Computed properties of TaRuNiCu (Pmmm)

This crystal was derived from TaRuPtCu (Pmmm) by replacing Pt by Ni.

The geometry is from r2SCAN (500 eV cutoff) under symmetry constraints. Values from the hybrid HSE06 follow a separate relaxation.

Computing times, on virtual CPUs of a shared AMD EPYC server
Method | k-points | One run
r2SCAN | 11×10×9 | 47 s on 1 CPU
r2SCAN+rVV10 | 11×10×9 | 22 s on 1 CPU
HISS | 9×8×7 | 55 s on 2 CPUs
HSE06 | 9×8×7 | 56 s on 2 CPUs
One run is the wall time to compute the 4-atom cell from scratch, at fixed geometry with those k-points, plus any analysis of its bands, orbitals and charges, which differs between methods.

The properties listed below are for a state with no moment on Ni. The plasma energy is the unscreened one, from the bands' slopes on the Fermi surface, which was sampled on a fine grid of its own, and not on the k-mesh. It is not the plasmon's energy, which is shifted by transitions between bands. Among metals that have been measured, Drude fits to optical data mostly come within 10% of such values for simple and noble metals. They are up to about 40% lower for transition metals and their compounds, and lower still for strongly correlated ones. The mean over directions is a root mean square. Spin-orbit coupling can matter with Ta: in tests on metals with 5d elements, it lowered the plasma energy by 5% typically and 17% at most. The resistivity is only the part that phonons cause in a perfect, ordered crystal, by the Boltzmann equation with harmonic phonons and no thermal expansion. In tests, half of 74 compounds measured 1.1 to 2 times r2SCAN's value, or 1.2 to 2.1 times PBEsol's, in part from their defects. A quarter measured more, carbides often several times as much, and a few about a third less than was computed. Spin-orbit coupling is left out, and can matter with Ta: in tests with Ta, W, Re, Ir and Pt, leaving it out put the resistivity 4 to 36% low. The mean over directions is the inverse of the mean conductivity, and is near a polycrystal's value. HSE06 tends to make a metal's bands too wide and its moments too large, so a GGA is often nearer to measurement.

The crystal is orthorhombic (Pmmm). Its primitive cell in fractional coordinates:
a, b, c = 3.501, 3.79, 3.972 Å; α, β, γ = 90°, 90°, 90°
Cu 0 0.5 0.5
Ru 0.5 0.5 0
Ta 0 0 0
Ni 0.5 0 0.5

Formation energy (eV/atom): r2SCAN gives −0.224, HSE06 gives −0.237
Volume per atom (Å³): r2SCAN gives 13.18, HSE06 gives 13.16
Resistivity from phonons at 300 K (mean over directions), in μΩ cm: r2SCAN gives 13.5
Drude plasma energy (mean over directions), in eV: r2SCAN gives 2.88

It has no band gap in r2SCAN. It has none in HISS or HSE06 either.

At 0 K, r2SCAN finds no imaginary vibration in a supercell of 192 atoms.